Relaxed structures: Ge2SbGaTe5

The amount of In in Ge2SbGaTe5 was varied, by putting it in place of one Ge atom (site 1 of 2) in cells of 36 and 18 atoms. In each cell the atoms and the lattice relaxed.

In substituting for Ge (site 1 of 2) in Ge2SbGaTe5 (P3m1), 12.5% In, relaxed in rev-vdW-DF2 (VASP):
{"group": "P3m1", "cell": {"a": 8.411, "c": 16.836}, "sites": [["Ga", "1b", "1/3", "2/3", 0.6711], ["Ga", "3d", 0.3399, 0.1699, 0.6751], ["Ge", "1c", "2/3", "1/3", 0.1056], ["Ge", "3d", 0.0025, 0.5013, 0.8901], ["Ge", "3d", 0.1659, 0.3318, 0.0987], ["In", "1a", 0, 0, 0.8885], ["Sb", "1b", "1/3", "2/3", 0.3271], ["Sb", "3d", 0.3329, 0.1664, 0.3233], ["Te", "1a", 0, 0, 0.2007], ["Te", "1a", 0, 0, 0.5988], ["Te", "1b", "1/3", "2/3", 0.9962], ["Te", "1c", "2/3", "1/3", 0.4279], ["Te", "1c", "2/3", "1/3", 0.7901], ["Te", "3d", 0.0026, 0.5013, 0.2016], ["Te", "3d", 0.1653, 0.3306, 0.4295], ["Te", "3d", 0.1715, 0.3429, 0.7903], ["Te", "3d", 0.3369, 0.1684, 0.9974], ["Te", "3d", 0.5009, 0.0017, 0.5918]]}

In substituting for Ge (site 1 of 2) in Ge2SbGaTe5 (P3m1), 25% In, relaxed in rev-vdW-DF2 (VASP):
18
Lattice="4.225 0 0 -2.1125 3.6589 0 0 0 33.5649" pbc="T T T"
Ge 2.112 1.22 1.601
Te 0 2.439 3.291
Sb 0 0 5.356
Te 2.112 1.22 7.111
Te 0 2.439 9.884
Ga 0 0 11.228
Te 2.112 1.22 13.205
In 0 2.439 14.937
Te 0 0 16.796
Ge 2.112 1.22 18.617
Te 0 2.439 20.234
Sb 0 0 22.363
Te 2.112 1.22 24.107
Te 0 2.439 26.788
Ga 0 0 28.174
Te 2.112 1.22 30.038
Ge 0 2.439 31.698
Te 0 0 33.438
